Relaxed structures: ZrBr2Cl

One point defect at a time was put into ZrBr2Cl: Cl vacancy; Br vacancy (site 2 of 3). The perfect cell has 32 atoms. Its lattice was held, and the atoms relaxed.

ZrBr2Cl (Amm2), relaxed in r2SCAN+D3(BJ) (VASP):
{"group": "Amm2", "cell": {"a": 6.164, "b": 11.44, "c": 6.718}, "sites": [["Br", "2a", 0, 0, 0.6748], ["Br", "2b", 0.5, 0, 0.3321], ["Br", "4d", 0, 0.1659, 0.1561], ["Cl", "4e", 0.5, 0.1557, 0.8431], ["Zr", "4c", 0.2626, 0, 0.9994]]}

A neutral Cl vacancy in ZrBr2Cl (Amm2), 32-atom cell, relaxed in r2SCAN+D3(BJ) (VASP):
31
Lattice="-6.1644 0 6.7184 -6.1644 0 -6.7184 0 -11.4404 0" pbc="T T T"
Br -6.117 -11.385 -4.498
Br -6.166 -3.833 -4.453
Br -6.16 -7.632 -4.389
Zr -7.784 -5.723 -3.373
Zr -4.546 -5.715 -3.368
Cl -9.247 -7.509 -2.333
Cl -3.082 -7.477 -2.289
Cl -9.247 -3.949 -2.311
Cl -3.082 -3.923 -2.337
Br -3.082 -11.253 -2.191
Br -9.247 -0.168 -2.189
Br -6.166 -5.702 -1.189
Br -6.073 -1.936 -1.178
Br -6.337 -9.496 -0.931
Zr -4.662 -11.402 0.001
Zr -1.502 -11.402 0.001
Zr -10.839 -0.175 -0.011
Zr -7.654 -0.175 -0.011
Cl -3.082 -9.646 1.026
Cl -3.082 -1.688 1.033
Br -9.247 -5.769 1.113
Br -3.082 -5.716 1.111
Cl -9.247 -1.729 1.228
Br -6.212 -11.385 2.221
Br -6.169 -7.632 2.329
Br -6.162 -3.833 2.266
Zr -7.783 -5.715 3.35
Zr -4.544 -5.723 3.346
Br -6.162 -5.702 5.53
Br -6.255 -1.936 5.54
Br -5.992 -9.496 5.787

A neutral Cl vacancy in ZrBr2Cl (Amm2), 32-atom cell, relaxed in rev-vdW-DF2 (VASP):
31
Lattice="-6.1452 0 6.6982 -6.1452 0 -6.6982 0 -11.4016 0" pbc="T T T"
Br -6.104 -11.346 -4.485
Br -6.151 -3.799 -4.454
Br -6.136 -7.628 -4.386
Zr -7.72 -5.704 -3.353
Zr -4.572 -5.693 -3.349
Cl -9.218 -7.486 -2.319
Cl -3.073 -7.439 -2.259
Cl -9.218 -3.942 -2.287
Cl -3.073 -3.91 -2.315
Br -3.073 -11.199 -2.217
Br -9.218 -0.208 -2.214
Br -6.056 -1.921 -1.217
Br -6.148 -5.676 -1.144
Br -6.326 -9.463 -0.936
Zr -4.628 -11.36 -0.012
Zr -1.517 -11.36 -0.012
Zr -10.777 -0.184 -0.01
Zr -7.659 -0.184 -0.01
Cl -3.073 -9.597 1.027
Cl -3.073 -1.704 1.02
Br -9.218 -5.739 1.115
Br -3.073 -5.7 1.113
Cl -9.218 -1.73 1.276
Br -6.187 -11.346 2.213
Br -6.14 -3.799 2.244
Br -6.155 -7.628 2.312
Zr -7.718 -5.693 3.349
Zr -4.57 -5.704 3.345
Br -6.235 -1.921 5.481
Br -6.143 -5.676 5.554
Br -5.965 -9.463 5.762

A neutral Br vacancy (site 2 of 3) in ZrBr2Cl (Amm2), 32-atom cell, relaxed in r2SCAN+D3(BJ) (VASP):
{"group": "Amm2", "cell": {"a": 11.44, "b": 12.329, "c": 13.437}, "sites": [["Br", "2a", 0, 0, 0.0866], ["Br", "2b", 0.5, 0, 0.3317], ["Br", "2b", 0.5, 0, 0.8318], ["Br", "4d", 0, 0.2401, 0.4236], ["Br", "4e", 0.5, 0.25, 0.6604], ["Br", "8f", 0.1617, 0.2388, 0.668], ["Br", "8f", 0.3343, 0.25, 0.9194], ["Cl", "4c", 0.1559, 0, 0.3197], ["Cl", "4c", 0.157, 0, 0.8338], ["Cl", "4c", 0.3439, 0, 0.5759], ["Cl", "4c", 0.3443, 0, 0.0764], ["Zr", "4d", 0, 0.1282, 0.7675], ["Zr", "4d", 0, 0.1292, 0.2508], ["Zr", "4e", 0.5, 0.1184, 0.9982], ["Zr", "4e", 0.5, 0.1185, 0.4981]]}

A neutral Br vacancy (site 2 of 3) in ZrBr2Cl (Amm2), 32-atom cell, relaxed in rev-vdW-DF2 (VASP):
{"group": "Amm2", "cell": {"a": 11.402, "b": 12.29, "c": 13.396}, "sites": [["Br", "2a", 0, 0, 0.0844], ["Br", "2b", 0.5, 0, 0.3323], ["Br", "2b", 0.5, 0, 0.8324], ["Br", "4d", 0, 0.2416, 0.4228], ["Br", "4e", 0.5, 0.25, 0.6635], ["Br", "8f", 0.1624, 0.2396, 0.6669], ["Br", "8f", 0.3324, 0.2499, 0.9185], ["Cl", "4c", 0.1573, 0, 0.3211], ["Cl", "4c", 0.1589, 0, 0.8338], ["Cl", "4c", 0.3444, 0, 0.5772], ["Cl", "4c", 0.3445, 0, 0.0776], ["Zr", "4d", 0, 0.1252, 0.7648], ["Zr", "4d", 0, 0.1266, 0.2502], ["Zr", "4e", 0.5, 0.1218, 0.999], ["Zr", "4e", 0.5, 0.1219, 0.4989]]}
